Relaxed structures: MoReSe4

Biaxial strain was applied to a sheet of MoReSe4 in its plane. Positive strain is tensile. Only the atoms relaxed in the strained cells.

A sheet of MoReSe4, +1% biaxial strain in its plane, relaxed in PBEsol (GPAW):
6
Lattice="0 -3.2172 0 5.7362 0 0 0 0 16.4849" pbc="T T F"
Se 0.948 -1.609 6.468
Se 3.842 0 6.677
Re 2.686 -1.609 8.242
Mo 0.161 0 8.242
Se 3.842 0 9.808
Se 0.948 -1.609 10.017

A sheet of MoReSe4, +2% biaxial strain in its plane, relaxed in PBEsol (GPAW):
6
Lattice="0 -3.2491 0 5.793 0 0 0 0 16.4849" pbc="T T F"
Se 0.959 -1.625 6.488
Se 3.878 0 6.69
Re 2.719 -1.625 8.242
Mo 0.159 0 8.242
Se 3.878 0 9.795
Se 0.959 -1.625 9.997

A sheet of MoReSe4, +3% biaxial strain in its plane, relaxed in PBEsol (GPAW):
6
Lattice="0 -3.2809 0 5.8498 0 0 0 0 16.4849" pbc="T T F"
Se 0.97 -1.64 6.512
Se 3.913 0 6.7
Re 2.757 -1.64 8.242
Mo 0.152 0 8.242
Se 3.913 0 9.785
Se 0.97 -1.64 9.973
